Relaxed structures from a DFT study of interstitial Al in TiO2 (P42/mnm)

They can include metastable forms and reference structures, such as a clean host or a free molecule. Learned potentials proposed many of the starting structures, and made any amorphous part.

A periodic cell (AlO52Ti26, charge +3), relaxed in r2SCAN:
79
Lattice="9.1927 0 -2.9531 0 4.5963 -8.8593 4.5963 9.1927 0" pbc="T T T"
Ti 7.065 6.855 -10.366
O 10.067 12.849 -10.406
O 8.326 5.493 -10.341
O 10.017 8.28 -10.333
O 8.283 10.128 -10.327
Ti 11.471 11.468 -10.336
Ti 9.226 4.487 -8.878
O 1.377 5.947 -8.862
O 6.069 5.928 -8.862
O 10.599 5.932 -8.855
Al 4.575 6.882 -8.86
O 3.084 7.837 -8.857
O 7.773 7.824 -8.858
Ti 4.511 9.529 -8.898
O 5.99 10.596 -8.863
O 10.556 10.616 -8.859
O 7.769 12.371 -8.858
O 12.345 12.407 -8.86
Ti 4.665 4.237 -8.828
Ti 9.167 9.254 -8.818
O 3.855 5.632 -7.542
O 5.318 8.108 -7.543
O 8.32 5.494 -7.391
Ti 2.074 6.927 -7.362
Ti 7.071 6.878 -7.357
O 10.061 8.28 -7.388
O 8.3 10.107 -7.364
O 12.886 10.059 -7.432
Ti 11.559 11.442 -7.371
O 5.466 12.84 -7.396
O 5.474 3.632 -7.296
O 3.688 10.112 -7.322
Ti 6.891 11.465 -7.32
Ti 4.606 9.033 -5.955
O 3.135 3.242 -5.917
O 7.783 3.188 -5.908
Ti 9.181 4.587 -5.912
Ti 4.57 4.725 -5.928
O 6.005 5.996 -5.909
O 10.562 5.985 -5.904
O 3.153 7.762 -5.919
O 7.761 7.831 -5.895
Ti 9.24 9.171 -5.887
O 6.013 10.513 -5.924
O 10.614 10.558 -5.9
Ti 2.298 2.267 -4.456
O 5.458 3.694 -4.453
Ti 6.83 2.327 -4.446
O 0.864 3.651 -4.42
O 10.025 3.679 -4.422
O 3.694 5.484 -4.405
O 8.288 5.525 -4.442
Ti 2.297 6.868 -4.419
Ti 6.845 6.893 -4.409
Ti 11.388 6.932 -4.442
O 5.443 8.244 -4.435
O 10.057 8.308 -4.385
O 8.308 10.126 -4.427
O 12.88 10.088 -4.427
O 1.392 1.344 -2.967
O 3.147 3.179 -2.95
O 7.746 3.246 -2.957
O 10.596 5.959 -2.957
O 3.137 7.811 -2.963
O 12.385 7.751 -2.957
Ti 4.502 9.196 -2.972
O 6.001 1.414 -2.94
Ti 4.553 4.461 -2.946
Ti 9.108 4.691 -2.944
O 6.019 5.939 -2.942
O 7.74 7.86 -2.939
Ti 9.141 9.328 -2.904
O 3.681 5.544 -1.558
Ti 2.081 2.298 -1.502
Ti 6.851 6.926 -1.546
O 5.45 8.263 -1.495
O 3.838 1.059 -1.318
O 5.302 3.537 -1.315
Ti 4.556 9.125 -0.049

A periodic cell (AlO128Ti64, charge +3), relaxed in r2SCAN:
193
Lattice="-9.1927 -9.1927 0 9.1927 -9.1927 0 0 -9.1927 11.8124" pbc="T T T"
O -1.401 -15.18 -0.001
O 3.108 -15.122 0.001
O 1.41 -12.408 -0.001
O -6.01 -10.598 0
O -1.408 -10.567 0
O 3.212 -10.615 0
O 7.784 -10.584 0
Ti -4.529 -9.525 0.004
Ti 0.019 -9.205 0.003
Ti 4.606 -9.202 0.002
Ti 9.154 -9.23 0.001
O -7.804 -7.817 0
O 1.403 -7.796 0
O 5.999 -7.796 0
Al -4.596 -6.893 -0.001
O -1.387 -5.968 0
O 3.195 -5.987 -0.001
O -3.179 -3.186 -0.001
O 1.41 -3.199 0
O -5.336 -8.128 1.315
O -3.852 -5.66 1.319
O -0.9 -17.48 1.484
Ti -2.306 -16.082 1.471
Ti 2.127 -16.073 1.516
O -3.697 -14.678 1.469
O 0.86 -14.696 1.487
O -5.495 -12.874 1.483
O -0.897 -12.882 1.47
O 3.702 -12.853 1.537
Ti -6.915 -11.503 1.519
Ti -2.257 -11.519 1.488
Ti 2.271 -11.463 1.486
Ti 6.923 -11.475 1.518
O -8.314 -10.109 1.473
O -3.699 -10.128 1.542
O 0.9 -10.095 1.47
O 5.498 -10.103 1.482
O -0.859 -8.281 1.487
O 3.7 -8.298 1.47
Ti -2.124 -6.895 1.513
Ti 2.309 -6.889 1.471
O 0.902 -5.497 1.484
O -0.877 -3.674 1.473
Ti -0.024 -18.402 2.947
O 3.171 -15.197 2.942
Ti -4.585 -13.786 2.943
O 6.017 -12.449 2.926
O -6.017 -10.527 2.927
Ti 4.593 -9.19 2.946
O -3.169 -7.781 2.944
Ti 0.033 -4.576 2.949
O -3.199 -16.983 2.952
O 1.414 -17.028 2.961
O -1.41 -15.171 2.953
Ti 4.605 -13.894 2.956
Ti -0.033 -13.764 3.009
O -7.78 -12.382 2.968
O -3.18 -12.397 2.959
O 1.387 -12.389 2.952
O -1.384 -10.588 2.952
O 3.184 -10.581 2.958
O 7.782 -10.594 2.968
Ti 0.04 -9.213 3.006
Ti -4.596 -9.079 2.959
O 1.412 -7.806 2.953
O 3.202 -5.994 2.952
O -1.412 -5.949 2.96
O 0.894 -19.289 4.433
O -0.898 -17.479 4.421
O 3.706 -17.461 4.433
Ti -2.3 -16.074 4.412
O -3.705 -14.688 4.438
O 0.891 -14.688 4.424
O 5.489 -14.708 4.432
O -5.488 -12.871 4.425
O -0.899 -12.875 4.446
O 3.703 -12.917 4.394
O 8.3 -12.88 4.432
Ti 2.318 -11.528 4.418
Ti 6.864 -11.533 4.446
Ti -6.859 -11.443 4.443
Ti -2.314 -11.449 4.42
O -3.7 -10.061 4.395
O 0.902 -10.102 4.446
O 5.49 -10.105 4.425
O -0.889 -8.288 4.423
O 3.706 -8.289 4.437
Ti 2.308 -6.907 4.411
O 0.9 -5.498 4.421
Ti 2.294 -16.072 4.468
Ti -2.288 -6.907 4.469
O -1.417 -19.779 5.898
Ti -0.011 -18.391 5.878
O -3.187 -16.992 5.904
O 1.398 -16.987 5.906
O -6.005 -15.177 5.904
O -1.396 -15.182 5.905
O 3.188 -15.177 5.908
O 7.797 -15.182 5.907
Ti -9.179 -13.777 5.878
Ti -4.612 -13.778 5.886
Ti 0.012 -13.779 5.934
Ti 4.58 -13.777 5.919
O -7.774 -12.39 5.897
O -3.214 -12.386 5.897
O 1.418 -12.39 5.914
O 5.979 -12.386 5.914
O -5.978 -10.59 5.915
O -1.417 -10.586 5.915
O 3.215 -10.59 5.897
Ti -4.577 -9.2 5.923
Ti -0.014 -9.201 5.932
Ti 4.615 -9.201 5.893
O -3.186 -7.799 5.907
O 1.398 -7.794 5.904
Ti -6.904 -16.073 7.34
Ti -2.294 -16.097 7.344
O -0.9 -22.067 7.366
Ti 2.313 -20.717 7.391
Ti -2.315 -20.64 7.394
O -3.701 -19.252 7.417
O 0.901 -19.294 7.366
O -5.487 -17.461 7.379
O -0.89 -17.481 7.387
O 3.706 -17.481 7.374
Ti 2.302 -16.096 7.4
Ti 6.887 -16.068 7.4
O -8.301 -14.688 7.388
O -3.704 -14.708 7.378
O 0.9 -14.69 7.391
O 5.487 -14.688 7.374
O -5.491 -12.916 7.416
O -0.893 -12.88 7.379
O 3.704 -12.871 7.386
Ti -2.333 -11.535 7.369
Ti 2.329 -11.445 7.365
O -3.703 -10.105 7.387
O 0.894 -10.096 7.379
O -0.898 -8.286 7.391
Ti -0.035 -22.956 8.804
Ti 0.03 -18.404 8.805
Ti -4.603 -13.895 8.848
O 1.413 -12.382 8.844
O -1.411 -10.594 8.843
O -3.182 -21.589 8.854
O 1.387 -21.581 8.859
O -1.385 -19.78 8.86
O 3.183 -19.772 8.853
Ti 4.587 -18.381 8.866
Ti -4.606 -18.277 8.857
O -7.779 -17.028 8.851
O -3.17 -16.973 8.87
O 1.411 -16.998 8.859
O 5.992 -16.983 8.859
O -6.022 -15.196 8.869
O 3.201 -15.186 8.859
O 7.782 -15.17 8.859
O -1.412 -15.141 8.851
Ti 0.026 -13.766 8.865
Ti 4.599 -13.786 8.865
O -3.174 -12.448 8.885
O 3.177 -10.527 8.885
Ti -0.032 -9.207 8.861
O 0.861 -23.889 10.325
O -0.897 -22.074 10.341
O 3.701 -22.042 10.271
Ti -2.27 -20.711 10.326
Ti 2.261 -20.648 10.324
O -3.699 -19.317 10.273
O 0.898 -19.286 10.341
O 5.497 -19.295 10.329
O -0.859 -17.473 10.325
O 3.699 -17.49 10.342
O 8.292 -17.479 10.328
Ti -7.067 -16.082 10.299
Ti -2.129 -16.093 10.295
Ti 2.305 -16.086 10.34
Ti 6.884 -16.085 10.34
O 0.901 -14.689 10.328
O 5.494 -14.678 10.342
O -0.877 -12.867 10.338
O 3.697 -12.873 10.329
Ti -2.279 -11.47 10.291
Ti 2.269 -11.497 10.294
O 0.878 -10.109 10.338
O -5.339 -17.318 10.493
O -3.854 -14.85 10.498
Ti -4.607 -22.966 11.809
Ti -0.018 -22.964 11.808
Ti 4.535 -22.647 11.806
O -3.211 -21.553 11.811
O -3.106 -17.05 11.811
Ti 0.036 -13.744 11.811

A periodic cell (AlO52Ti26, charge +3), relaxed in HSE06:
79
Lattice="9.1927 0 -2.9531 0 4.5963 -8.8593 4.5963 9.1927 0" pbc="T T T"
Ti 7.081 6.849 -10.364
O 10.064 12.851 -10.391
O 8.321 5.484 -10.34
O 10.022 8.289 -10.334
O 8.289 10.112 -10.33
Ti 11.472 11.471 -10.337
Ti 9.232 4.475 -8.879
O 10.591 5.95 -8.857
O 1.361 5.962 -8.863
O 6.079 5.95 -8.861
Al 4.576 6.884 -8.86
O 3.074 7.817 -8.858
O 7.789 7.81 -8.858
Ti 4.534 9.535 -8.899
O 5.99 10.611 -8.863
O 10.572 10.612 -8.86
O 7.765 12.356 -8.857
O 12.351 12.39 -8.857
Ti 4.636 4.233 -8.826
Ti 9.175 9.257 -8.808
O 3.859 5.617 -7.535
O 5.315 8.126 -7.533
O 8.32 5.488 -7.385
Ti 2.061 6.93 -7.36
Ti 7.086 6.879 -7.362
O 10.06 8.297 -7.376
O 8.303 10.096 -7.367
O 12.885 10.056 -7.425
Ti 11.56 11.439 -7.371
O 5.462 12.853 -7.393
O 5.467 3.64 -7.307
O 3.69 10.11 -7.334
Ti 6.891 11.463 -7.305
Ti 4.583 9.026 -5.955
O 3.131 3.214 -5.914
O 7.775 3.183 -5.909
Ti 9.179 4.588 -5.912
Ti 4.598 4.731 -5.921
O 6.015 5.993 -5.904
O 10.57 5.992 -5.905
O 3.142 7.765 -5.914
O 7.763 7.819 -5.901
Ti 9.24 9.176 -5.887
O 6.019 10.53 -5.924
O 10.61 10.573 -5.894
Ti 2.3 2.263 -4.453
O 5.441 8.255 -4.451
Ti 6.829 2.329 -4.447
O 0.859 3.663 -4.422
O 5.457 3.699 -4.441
O 10.025 3.686 -4.43
O 3.695 5.478 -4.419
O 8.293 5.512 -4.44
Ti 2.299 6.863 -4.419
Ti 6.844 6.899 -4.413
Ti 11.385 6.934 -4.44
O 10.057 8.312 -4.39
O 8.309 10.113 -4.41
O 12.883 10.07 -4.438
O 1.39 1.356 -2.962
O 3.137 3.183 -2.956
O 7.751 3.227 -2.955
Ti 4.528 4.452 -2.951
O 10.591 5.975 -2.959
O 3.139 7.795 -2.968
O 12.37 7.756 -2.958
Ti 4.503 9.192 -2.973
O 6.012 1.412 -2.947
Ti 9.106 4.701 -2.943
O 6.024 5.967 -2.947
O 7.734 7.844 -2.938
Ti 9.162 9.336 -2.903
O 3.689 5.536 -1.55
Ti 6.855 6.924 -1.56
Ti 2.067 2.298 -1.498
O 5.447 8.274 -1.493
O 3.839 1.045 -1.327
O 5.297 3.554 -1.324
Ti 4.554 9.121 -0.057

A periodic cell (AlO52Ti26, charge +2, net moment 1 μB), relaxed in HSE06:
79
Lattice="9.1927 0 -2.9531 0 4.5963 -8.8593 4.5963 9.1927 0" pbc="T T T"
Ti 7.086 6.848 -10.36
O 10.051 12.861 -10.375
O 8.33 5.485 -10.333
O 10.035 8.287 -10.338
O 8.291 10.112 -10.331
Ti 11.448 11.497 -10.331
Ti 9.238 4.472 -8.879
O 10.607 5.94 -8.865
O 1.362 5.97 -8.873
O 6.071 5.958 -8.872
Al 4.575 6.911 -8.89
O 3.066 7.846 -8.879
O 7.792 7.812 -8.857
Ti 4.524 9.539 -8.9
O 5.992 10.608 -8.864
O 10.593 10.585 -8.868
O 7.75 12.366 -8.856
O 12.371 12.379 -8.865
Ti 4.597 4.276 -8.792
Ti 9.208 9.229 -8.807
O 3.823 5.669 -7.615
O 5.312 8.133 -7.528
O 5.515 3.609 -7.387
O 8.315 5.492 -7.394
Ti 2.098 6.899 -7.366
Ti 7.064 6.88 -7.353
O 10.051 8.301 -7.374
O 8.305 10.104 -7.375
O 12.891 10.051 -7.426
Ti 11.546 11.458 -7.372
O 5.468 12.853 -7.392
O 3.69 10.111 -7.332
Ti 6.888 11.432 -7.315
Ti 4.574 9.043 -5.953
O 3.131 3.204 -5.913
O 7.771 3.189 -5.908
Ti 9.163 4.601 -5.907
Ti 4.581 4.66 -5.928
O 6.032 6.005 -5.909
O 10.55 6.008 -5.893
O 3.148 7.76 -5.913
O 7.764 7.829 -5.902
O 12.32 7.809 -5.913
Ti 9.243 9.176 -5.892
O 6.012 10.519 -5.927
O 10.607 10.576 -5.895
Ti 2.307 2.268 -4.443
Ti 6.825 2.322 -4.435
O 0.858 3.67 -4.421
O 5.474 3.657 -4.365
O 10.02 3.694 -4.437
O 8.287 5.509 -4.432
Ti 2.336 6.831 -4.417
Ti 6.819 6.883 -4.44
Ti 11.383 6.932 -4.438
O 5.439 8.25 -4.445
O 10.053 8.32 -4.394
O 8.308 10.123 -4.414
O 12.892 10.065 -4.435
O 3.656 5.497 -4.329
O 1.383 1.358 -2.967
O 3.118 3.19 -2.961
O 7.768 3.219 -2.95
Ti 4.537 4.486 -2.975
O 10.583 5.985 -2.955
Ti 4.496 9.194 -2.977
O 6.034 1.39 -2.937
Ti 9.113 4.69 -2.932
O 6.019 5.968 -2.945
O 12.362 7.771 -2.947
O 7.741 7.852 -2.932
Ti 9.157 9.325 -2.902
Ti 6.878 6.927 -1.564
Ti 2.073 2.313 -1.513
O 3.677 5.558 -1.53
O 5.449 8.269 -1.493
O 3.834 1.076 -1.375
O 5.296 3.562 -1.317
Ti 4.564 9.117 -0.058

A periodic cell (AlO52Ti26, charge +3), relaxed in DD-RSH-CAM:
79
Lattice="9.1927 0 -2.9531 0 4.5963 -8.8593 4.5963 9.1927 0" pbc="T T T"
Ti 7.082 6.844 -10.363
O 10.063 12.856 -10.376
O 8.316 5.48 -10.342
O 10.027 8.292 -10.332
O 8.29 10.105 -10.334
Ti 11.472 11.476 -10.336
Ti 9.226 4.481 -8.875
O 1.352 5.978 -8.865
O 6.079 5.973 -8.861
O 10.591 5.957 -8.862
Al 4.576 6.885 -8.861
O 3.071 7.794 -8.858
O 7.799 7.796 -8.856
Ti 4.56 9.529 -8.895
O 5.984 10.617 -8.865
O 10.567 10.618 -8.861
O 7.77 12.35 -8.856
O 12.356 12.382 -8.856
Ti 4.605 4.241 -8.83
Ti 9.178 9.254 -8.813
O 3.869 5.611 -7.54
O 5.302 8.134 -7.538
O 8.316 5.486 -7.381
Ti 2.06 6.933 -7.361
Ti 7.084 6.87 -7.364
O 10.059 8.302 -7.377
O 12.881 10.046 -7.417
O 8.301 10.092 -7.374
Ti 11.552 11.436 -7.374
O 5.46 12.86 -7.386
O 5.466 3.645 -7.325
O 3.689 10.107 -7.349
Ti 6.888 11.467 -7.301
O 3.132 3.204 -5.914
O 7.774 3.176 -5.91
Ti 9.175 4.588 -5.909
Ti 4.635 4.719 -5.919
O 6.012 5.998 -5.903
O 10.57 5.998 -5.904
O 3.14 7.759 -5.918
O 7.767 7.812 -5.907
Ti 4.552 9.035 -5.949
Ti 9.231 9.188 -5.896
O 6.015 10.536 -5.924
O 10.608 10.58 -5.893
Ti 2.296 2.254 -4.455
O 5.437 8.261 -4.461
Ti 6.838 2.333 -4.448
O 0.857 3.67 -4.426
O 5.455 3.706 -4.434
O 10.028 3.689 -4.433
O 3.697 5.467 -4.426
O 8.294 5.506 -4.435
Ti 2.294 6.856 -4.415
Ti 6.849 6.913 -4.41
Ti 11.392 6.935 -4.437
O 10.061 8.321 -4.4
O 8.311 10.108 -4.404
O 12.884 10.062 -4.438
O 1.386 1.364 -2.958
O 3.138 3.179 -2.957
O 7.753 3.22 -2.951
Ti 4.5 4.461 -2.95
O 10.586 5.986 -2.958
O 3.139 7.789 -2.969
O 12.374 7.751 -2.955
Ti 4.513 9.18 -2.966
O 6.011 1.417 -2.945
Ti 9.114 4.696 -2.944
O 6.023 5.978 -2.949
O 7.737 7.837 -2.937
Ti 9.193 9.325 -2.913
Ti 6.858 6.917 -1.563
Ti 2.067 2.306 -1.498
O 3.69 5.529 -1.536
O 5.448 8.277 -1.488
O 3.851 1.039 -1.324
O 5.288 3.56 -1.316
Ti 4.559 9.123 -0.052

A periodic cell (AlO52Ti26, charge +2, net moment 1 μB), relaxed in DD-RSH-CAM:
79
Lattice="9.1927 0 -2.9531 0 4.5963 -8.8593 4.5963 9.1927 0" pbc="T T T"
Ti 7.093 6.84 -10.354
O 10.056 12.86 -10.37
O 8.328 5.48 -10.334
O 10.041 8.287 -10.335
O 8.293 10.107 -10.337
Ti 11.457 11.49 -10.334
Ti 9.233 4.473 -8.877
O 10.609 5.947 -8.869
O 1.351 5.98 -8.874
O 6.073 5.982 -8.87
Al 4.572 6.906 -8.894
O 3.067 7.823 -8.883
O 7.805 7.798 -8.857
Ti 4.552 9.53 -8.895
O 5.988 10.618 -8.865
O 10.586 10.592 -8.873
O 7.754 12.355 -8.855
O 12.374 12.373 -8.867
Ti 4.58 4.275 -8.82
Ti 9.205 9.225 -8.814
O 3.827 5.666 -7.639
O 5.303 8.138 -7.535
O 5.512 3.612 -7.427
O 8.315 5.489 -7.391
Ti 2.105 6.899 -7.37
O 10.051 8.313 -7.374
O 12.885 10.043 -7.42
O 8.304 10.101 -7.381
Ti 11.532 11.46 -7.375
O 5.466 12.859 -7.39
Ti 7.068 6.874 -7.35
O 3.687 10.107 -7.348
Ti 6.885 11.436 -7.31
O 3.124 3.186 -5.91
O 7.765 3.186 -5.909
Ti 9.159 4.6 -5.905
Ti 4.596 4.656 -5.925
O 6.046 6.023 -5.912
O 10.549 6.012 -5.89
O 3.146 7.751 -5.913
O 7.775 7.825 -5.907
O 12.321 7.803 -5.911
Ti 4.549 9.049 -5.946
Ti 9.236 9.187 -5.899
O 6.008 10.526 -5.927
O 10.605 10.59 -5.893
O 5.436 8.257 -4.453
Ti 2.299 2.258 -4.442
Ti 6.821 2.338 -4.43
O 0.855 3.675 -4.422
O 10.022 3.695 -4.44
O 8.29 5.502 -4.427
Ti 2.332 6.822 -4.41
Ti 6.826 6.895 -4.442
Ti 11.389 6.937 -4.437
O 10.058 8.328 -4.402
O 8.309 10.118 -4.405
O 12.891 10.06 -4.436
O 5.473 3.663 -4.33
O 3.65 5.494 -4.312
O 1.377 1.367 -2.961
O 3.116 3.185 -2.958
Ti 4.513 4.493 -2.959
O 10.582 5.992 -2.956
Ti 4.501 9.188 -2.972
O 6.035 1.396 -2.932
O 7.773 3.211 -2.942
Ti 9.122 4.684 -2.932
O 6.019 5.981 -2.948
O 7.743 7.844 -2.932
O 12.367 7.765 -2.949
Ti 9.18 9.319 -2.912
Ti 6.879 6.923 -1.569
Ti 2.072 2.319 -1.512
O 3.677 5.554 -1.51
O 5.45 8.274 -1.49
O 3.84 1.066 -1.376
O 5.291 3.567 -1.306
Ti 4.567 9.121 -0.059
